Relaxed structures: Hf2Ti4CN5

In Hf2Ti4CN5, every Ti atom was replaced by V or Nb. Each began in the structure of Hf2Ti4CN5, and the atoms and the lattice relaxed within its symmetry.

Hf2Ti4CN5 (P3m1), relaxed in PBEsol:
{"group": "P3m1", "cell": {"a": 3.068, "c": 14.931}, "sites": [["C", "1a", 0, 0, 0.5703], ["Hf", "1a", 0, 0, 0.8428], ["Hf", "1c", "2/3", "1/3", 0.6593], ["N", "1a", 0, 0, 0.09], ["N", "1b", "1/3", "2/3", 0.2489], ["N", "1b", "1/3", "2/3", 0.753], ["N", "1c", "2/3", "1/3", 0.407], ["N", "1c", "2/3", "1/3", 0.9302], ["Ti", "1a", 0, 0, 0.3283], ["Ti", "1b", "1/3", "2/3", 0.0107], ["Ti", "1b", "1/3", "2/3", 0.49], ["Ti", "1c", "2/3", "1/3", 0.1693]]}

Hf2V4CN5 (P3m1), unstable to distortion according to a learned potential, relaxed in PBEsol:
{"group": "P3m1", "cell": {"a": 3.016, "c": 14.524}, "sites": [["C", "1a", 0, 0, 0.5618], ["Hf", "1a", 0, 0, 0.8476], ["Hf", "1c", "2/3", "1/3", 0.6553], ["N", "1a", 0, 0, 0.0941], ["N", "1b", "1/3", "2/3", 0.2482], ["N", "1b", "1/3", "2/3", 0.7535], ["N", "1c", "2/3", "1/3", 0.4021], ["N", "1c", "2/3", "1/3", 0.9378], ["V", "1a", 0, 0, 0.3232], ["V", "1b", "1/3", "2/3", 0.0126], ["V", "1b", "1/3", "2/3", 0.4879], ["V", "1c", "2/3", "1/3", 0.1759]]}

Hf2Nb4CN5 (P3m1), unstable to distortion according to a learned potential, relaxed in PBEsol:
{"group": "P3m1", "cell": {"a": 3.145, "c": 15.3}, "sites": [["C", "1a", 0, 0, 0.5778], ["Hf", "1a", 0, 0, 0.84], ["Hf", "1c", "2/3", "1/3", 0.6623], ["N", "1a", 0, 0, 0.088], ["N", "1b", "1/3", "2/3", 0.2483], ["N", "1b", "1/3", "2/3", 0.7537], ["N", "1c", "2/3", "1/3", 0.4093], ["N", "1c", "2/3", "1/3", 0.9212], ["Nb", "1a", 0, 0, 0.3283], ["Nb", "1b", "1/3", "2/3", 0.0039], ["Nb", "1b", "1/3", "2/3", 0.4971], ["Nb", "1c", "2/3", "1/3", 0.17]]}

Hf2V4CN5 (P3m1), held on the lattice of Hf2Ti4CN5, relaxed in r2SCAN:
{"group": "P3m1", "cell": {"a": 3.088, "c": 15.03}, "sites": [["C", "1a", 0, 0, 0.5642], ["Hf", "1a", 0, 0, 0.8476], ["Hf", "1c", "2/3", "1/3", 0.655], ["N", "1a", 0, 0, 0.0925], ["N", "1b", "1/3", "2/3", 0.2478], ["N", "1b", "1/3", "2/3", 0.7546], ["N", "1c", "2/3", "1/3", 0.4023], ["N", "1c", "2/3", "1/3", 0.9338], ["V", "1a", 0, 0, 0.322], ["V", "1b", "1/3", "2/3", 0.0111], ["V", "1b", "1/3", "2/3", 0.4909], ["V", "1c", "2/3", "1/3", 0.1781]]}

Hf2V4CN5 (P3m1), held on the lattice of Hf2Ti4CN5, relaxed in PBEsol:
{"group": "P3m1", "cell": {"a": 3.068, "c": 14.931}, "sites": [["C", "1a", 0, 0, 0.5629], ["Hf", "1a", 0, 0, 0.8476], ["Hf", "1c", "2/3", "1/3", 0.6553], ["N", "1a", 0, 0, 0.0932], ["N", "1b", "1/3", "2/3", 0.2478], ["N", "1b", "1/3", "2/3", 0.7541], ["N", "1c", "2/3", "1/3", 0.4019], ["N", "1c", "2/3", "1/3", 0.9362], ["V", "1a", 0, 0, 0.3224], ["V", "1b", "1/3", "2/3", 0.0112], ["V", "1b", "1/3", "2/3", 0.4899], ["V", "1c", "2/3", "1/3", 0.1775]]}
